Relaxed structures: ZnPS3

One point defect at a time was put into a sheet of ZnPS3: P vacancy; S vacancy (site 2 of 3). The perfect cell has 30 atoms. Its lattice was held, and the atoms relaxed.

A sheet of ZnPS3, relaxed in HSE06:
30
Lattice="-9.039 5.2395 0 -0.4126 -10.5882 0 0 0 17.1942" pbc="T T F"
S -4.66 -5.368 6.524
S -7.536 -0.092 6.524
S -1.372 -0.056 6.524
S -1.546 -7.401 7.111
S -4.421 -2.125 7.111
S -7.296 3.15 7.111
S -7.47 -3.558 7.223
S -1.307 -3.522 7.223
S -4.182 1.754 7.223
P -2.573 -9.094 7.512
P -5.448 -3.818 7.512
P -8.324 1.458 7.512
Zn -8.833 -5.533 7.793
Zn -2.67 -5.497 7.793
Zn -5.545 -0.221 7.793
Zn -8.012 -2.635 9.401
Zn -1.849 -2.599 9.401
Zn -4.724 2.677 9.401
P -5.234 -4.314 9.682
P -8.109 0.962 9.682
P -1.946 0.998 9.682
S -9.375 -4.61 9.971
S -3.212 -4.573 9.971
S -6.087 0.702 9.971
S -6.261 -6.006 10.083
S -9.136 -0.73 10.083
S -2.973 -0.694 10.083
S -3.146 -8.039 10.67
S -6.022 -2.763 10.67
S -8.897 2.512 10.67

A sheet of ZnPS3, relaxed in r2SCAN+D3(BJ)-ATM:
30
Lattice="-8.9593 5.207 0 -0.3758 -10.4654 0 0 0 17.1942" pbc="T T F"
S -4.586 -5.332 6.544
S -7.447 -0.108 6.544
S -1.349 -0.091 6.544
S -1.481 -7.296 7.104
S -4.342 -2.072 7.104
S -7.204 3.152 7.104
S -7.395 -3.498 7.209
S -1.297 -3.481 7.209
S -4.158 1.744 7.209
P -2.51 -8.989 7.506
P -5.372 -3.765 7.506
P -8.233 1.459 7.506
Zn -8.712 -5.453 7.825
Zn -2.613 -5.436 7.825
Zn -5.475 -0.212 7.825
Zn -7.931 -2.57 9.369
Zn -1.832 -2.553 9.369
Zn -4.694 2.671 9.369
P -5.173 -4.241 9.689
P -8.034 0.983 9.689
P -1.936 1 9.689
S -9.247 -4.525 9.985
S -3.149 -4.508 9.985
S -6.01 0.716 9.985
S -6.202 -5.934 10.09
S -9.063 -0.71 10.09
S -2.965 -0.693 10.09
S -3.097 -7.898 10.65
S -5.958 -2.674 10.65
S -8.819 2.55 10.65

A neutral P vacancy in a sheet of ZnPS3, 30-atom cell, spin-polarized, relaxed in HSE06:
29
Lattice="-9.039 5.2395 0 -0.4126 -10.5882 0 0 0 17.1942" pbc="T T F"
S -4.716 -5.246 6.418
S -1.429 0.063 6.568
S -1.413 -3.586 6.785
S -7.669 -0.005 6.85
S -7.456 3.254 6.887
S -4.66 -1.966 7.043
S -1.554 -7.338 7.254
S -7.507 -3.446 7.296
S -4.237 1.856 7.416
P -5.502 -3.805 7.542
P -2.635 -8.984 7.648
Zn -2.734 -5.37 7.726
P -8.51 1.665 7.656
Zn -8.724 -5.455 7.828
Zn -2.415 -1.769 7.817
Zn -5.714 -0.099 8.037
Zn -7.989 -2.565 9.574
P -5.187 -4.384 9.695
Zn -4.673 2.602 9.708
P -1.902 0.941 9.759
S -3.203 -4.603 9.895
S -6.305 -6.059 9.998
S -9.32 -4.608 9.998
S -2.743 -0.882 9.951
S -5.917 0.574 10.278
S -7.934 0.995 10.376
S -8.966 -0.731 10.591
S -5.955 -2.853 10.728
S -3.08 -8.197 10.903

A neutral P vacancy in a sheet of ZnPS3, 30-atom cell, spin-polarized, relaxed in PBEsol:
29
Lattice="-8.8668 5.1696 0 -0.3796 -10.4034 0 0 0 17.1942" pbc="T T F"
S -4.618 -5.223 6.417
S -1.382 0.026 6.566
S -1.397 -3.513 6.745
S -4.559 -1.893 6.976
S -7.558 -0.079 6.999
S -7.228 3.176 6.979
S -7.401 -3.371 7.245
S -1.443 -7.177 7.272
S -4.206 1.857 7.41
P -5.39 -3.739 7.509
P -2.557 -8.819 7.64
Zn -2.661 -5.261 7.71
Zn -8.533 -5.366 7.837
Zn -2.383 -1.748 7.833
P -8.373 1.641 7.761
Zn -5.563 -0.104 8.086
Zn -7.855 -2.472 9.47
P -5.063 -4.265 9.678
Zn -4.586 2.585 9.68
P -1.867 0.932 9.758
S -3.066 -4.485 9.864
S -6.186 -5.933 10.034
S -9.075 -4.531 9.995
S -2.748 -0.886 9.952
S -5.73 0.564 10.315
S -7.761 1.006 10.405
S -5.837 -2.688 10.649
S -8.829 -0.705 10.573
S -2.975 -7.964 10.866

A neutral P vacancy in a sheet of ZnPS3, 30-atom cell, spin-polarized, relaxed in r2SCAN:
29
Lattice="-9.023 5.2289 0 -0.3868 -10.5237 0 0 0 17.1942" pbc="T T F"
S -4.689 -5.223 6.417
S -1.419 0.059 6.561
S -1.418 -3.554 6.77
S -7.658 0.004 6.888
S -7.425 3.269 6.912
S -4.642 -1.922 7.037
S -1.528 -7.264 7.259
S -7.488 -3.41 7.282
S -4.242 1.854 7.411
P -5.48 -3.775 7.53
P -2.607 -8.918 7.639
Zn -2.714 -5.317 7.723
P -8.5 1.688 7.682
Zn -8.7 -5.398 7.83
Zn -2.414 -1.755 7.813
Zn -5.699 -0.087 8.046
Zn -7.955 -2.535 9.547
P -5.159 -4.349 9.699
Zn -4.657 2.591 9.693
P -1.899 0.938 9.762
S -3.167 -4.559 9.885
S -6.263 -6.033 10.02
S -9.267 -4.559 9.996
S -2.729 -0.895 9.953
S -5.871 0.574 10.286
S -7.898 1 10.407
S -8.946 -0.727 10.57
S -5.938 -2.811 10.718
S -3.05 -8.123 10.892

A neutral P vacancy in a sheet of ZnPS3, 30-atom cell, spin-polarized, relaxed in r2SCAN+D3(BJ)-ATM:
29
Lattice="-8.9593 5.207 0 -0.3758 -10.4654 0 0 0 17.1942" pbc="T T F"
S -4.643 -5.212 6.423
S -1.405 0.044 6.568
S -1.398 -3.54 6.775
S -7.6 -0.02 6.926
S -7.345 3.245 6.9
S -4.596 -1.906 7.024
S -1.49 -7.228 7.268
S -7.437 -3.39 7.256
S -4.219 1.848 7.409
P -5.433 -3.753 7.518
P -2.577 -8.875 7.642
Zn -2.68 -5.296 7.74
P -8.425 1.684 7.688
Zn -8.611 -5.377 7.836
Zn -2.389 -1.756 7.834
Zn -5.638 -0.093 8.078
Zn -7.919 -2.492 9.505
P -5.122 -4.304 9.687
Zn -4.631 2.591 9.685
P -1.887 0.932 9.763
S -3.134 -4.52 9.891
S -6.231 -5.984 10.01
S -9.186 -4.534 9.996
S -2.726 -0.895 9.962
S -5.836 0.589 10.307
S -7.864 1.017 10.408
S -8.912 -0.708 10.562
S -5.902 -2.754 10.684
S -3.014 -8.054 10.88

A neutral S vacancy (site 2 of 3) in a sheet of ZnPS3, 30-atom cell, relaxed in HSE06:
29
Lattice="-9.039 5.2395 0 -0.4126 -10.5882 0 0 0 17.1942" pbc="T T F"
S -1.264 0.084 6.274
S -7.572 -0.069 6.506
S -4.536 -5.228 6.607
S -7.259 3.164 7.03
S -1.32 -3.478 7.118
S -7.36 -3.46 7.215
S -4.151 1.765 7.204
S -1.544 -7.405 7.356
S -4.324 -1.984 7.445
P -2.546 -9.159 7.487
P -8.349 1.518 7.458
Zn -8.771 -5.489 7.63
P -5.376 -3.741 7.639
Zn -5.642 -0.116 7.809
Zn -2.599 -5.41 7.971
Zn -1.974 -2.262 9.159
Zn -8.114 -2.639 9.398
Zn -4.576 2.582 9.436
P -1.927 0.425 9.478
P -8.214 1.039 9.638
S -9.327 -4.725 9.803
P -5.215 -4.286 9.793
S -6.199 0.78 9.984
S -6.069 -6.081 10.144
S -3.173 -4.307 10.069
S -9.199 -0.677 10.056
S -9.049 2.606 10.561
S -6.167 -2.825 10.772
S -2.903 1.647 10.783

A neutral S vacancy (site 2 of 3) in a sheet of ZnPS3, 30-atom cell, relaxed in PBEsol:
29
Lattice="-8.8668 5.1696 0 -0.3796 -10.4034 0 0 0 17.1942" pbc="T T F"
S -1.235 0.007 6.295
S -7.393 -0.127 6.54
S -4.407 -5.2 6.652
S -7.049 3.138 7.023
S -1.309 -3.426 7.089
S -7.227 -3.369 7.195
S -4.113 1.777 7.192
S -1.433 -7.259 7.31
P -2.467 -8.999 7.476
S -4.16 -1.916 7.468
P -8.165 1.498 7.45
Zn -8.562 -5.391 7.65
P -5.244 -3.683 7.649
Zn -5.503 -0.101 7.861
Zn -2.484 -5.326 8.035
Zn -2.005 -2.195 9.093
Zn -7.972 -2.567 9.351
Zn -4.513 2.571 9.404
P -1.908 0.424 9.484
P -8.068 1.046 9.641
S -9.09 -4.641 9.807
P -5.12 -4.195 9.814
S -6.045 0.77 10.013
S -3.071 -4.227 10.097
S -9.075 -0.67 10.056
S -6.009 -5.984 10.153
S -8.902 2.643 10.516
S -6.065 -2.693 10.748
S -3.216 -8.682 10.761

A neutral S vacancy (site 2 of 3) in a sheet of ZnPS3, 30-atom cell, relaxed in r2SCAN:
29
Lattice="-9.023 5.2289 0 -0.3868 -10.5237 0 0 0 17.1942" pbc="T T F"
S -1.246 0.077 6.269
S -7.539 -0.064 6.516
S -4.509 -5.201 6.61
S -7.237 3.183 7.036
S -1.315 -3.457 7.121
S -7.341 -3.423 7.21
S -4.156 1.761 7.192
S -1.525 -7.334 7.339
S -4.301 -1.942 7.447
P -2.516 -9.098 7.471
P -8.324 1.527 7.46
Zn -8.732 -5.433 7.638
P -5.352 -3.709 7.633
Zn -5.626 -0.102 7.826
Zn -2.584 -5.369 7.982
Zn -1.969 -2.23 9.152
Zn -8.076 -2.606 9.387
Zn -4.57 2.571 9.414
P -1.925 0.427 9.48
P -8.194 1.045 9.653
S -9.276 -4.676 9.804
P -5.194 -4.254 9.798
S -6.168 0.788 9.991
S -6.041 -6.058 10.142
S -3.145 -4.27 10.07
S -9.167 -0.682 10.072
S -9.033 2.614 10.568
S -6.149 -2.789 10.771
S -2.895 1.673 10.769

A neutral S vacancy (site 2 of 3) in a sheet of ZnPS3, 30-atom cell, relaxed in r2SCAN+D3(BJ)-ATM:
29
Lattice="-8.9593 5.207 0 -0.3758 -10.4654 0 0 0 17.1942" pbc="T T F"
S -1.244 0.039 6.287
S -7.474 -0.085 6.528
S -4.458 -5.196 6.635
S -7.162 3.164 7.032
S -1.305 -3.453 7.105
S -7.276 -3.397 7.203
S -4.132 1.762 7.186
S -1.481 -7.3 7.305
P -2.486 -9.05 7.469
S -4.234 -1.93 7.472
P -8.256 1.515 7.455
P -5.297 -3.699 7.645
Zn -8.652 -5.409 7.651
Zn -5.57 -0.101 7.844
Zn -2.528 -5.358 8.013
Zn -2.006 -2.21 9.12
Zn -8.026 -2.577 9.37
Zn -4.555 2.58 9.402
P -1.921 0.446 9.486
P -8.143 1.053 9.647
S -9.198 -4.642 9.808
P -5.161 -4.225 9.809
S -6.122 0.788 10.001
S -6.032 -6.015 10.146
S -3.117 -4.257 10.09
S -9.126 -0.669 10.064
S -8.983 2.629 10.538
S -3.234 -8.727 10.754
S -6.101 -2.738 10.759
